InSbO3 (R-3)

The starting structure is a calculated one from the Open Quantum Materials Database.

r2SCAN+D3(BJ): meta-GGA DFT (VASP), gave the structure
HSE06+D3(BJ): hybrid DFT (VASP), at the r2SCAN+D3(BJ) geometry
rev-vdW-DF2: plane-wave DFT (VASP), relaxed for itself

Computing times, on virtual CPUs of a shared Intel Xeon server
Method | k-points | One run
r2SCAN+D3(BJ) (VASP) | 6×6×6 | 5.3 min on 2 CPUs
rev-vdW-DF2 (VASP) | 6×6×6 | 2.9 min on 2 CPUs
MS0 (VASP) | 6×6×6 | 11 min on 1 CPU
r2SCAN (VASP) | 6×6×6 | 13 min on 1 CPU
HSEsol (VASP) | 3×3×3 | 4.4 min on 12 CPUs
HSE06+D3(BJ) (VASP) | 3×3×3 | 5.4 min on 12 CPUs
One run is the wall time to compute the 10-atom cell from scratch, at fixed geometry with those k-points, plus any analysis of its bands, orbitals and charges, which differs between methods. Semilocal runs correct the energies, forces and stresses of HSEsol (VASP) and HSE06+D3(BJ) (VASP) for a coarse k-mesh, and a single run's time leaves them out.

Spin-orbit coupling is left out of the properties listed below, though the crystal holds Sb. The HSE06+D3(BJ) k-mesh is coarse, which can put its gap about 0.05 eV off.

data_InSbO3
_symmetry_space_group_name_H-M 'R-3'
_symmetry_Int_Tables_number 148
_cell_length_a 5.376
_cell_length_b 5.376
_cell_length_c 19.936
_cell_angle_alpha 90
_cell_angle_beta 90
_cell_angle_gamma 120
loop_
_atom_site_label
_atom_site_fract_x
_atom_site_fract_y
_atom_site_fract_z
O1 0.0082 0.3411 0.1075
In1 0 0 0.1667
Sb1 0 0 0.3944

In has 6 O at 2.16 Å; Sb has 3 O at 1.98 Å.

Property | r2SCAN+D3(BJ) | HSE06+D3(BJ) | rev-vdW-DF2
Band gap (eV) | 3.47 | 4.20 | 2.83
Formation energy (eV/atom) | −1.647 | n/a | −1.550
Volume per atom (Å³) | 16.63 | n/a | 16.78
Harmonic-mean electron mass (m_e) | n/a | n/a | 1.359
Harmonic-mean hole mass (m_e) | 2.10 | n/a | 2.00

In r2SCAN+D3(BJ) the valence edge is mainly O p.

At 0 K, the machine-learned potential MACE-MPA-0+D3(BJ) finds no imaginary vibration in a supercell of 80 atoms.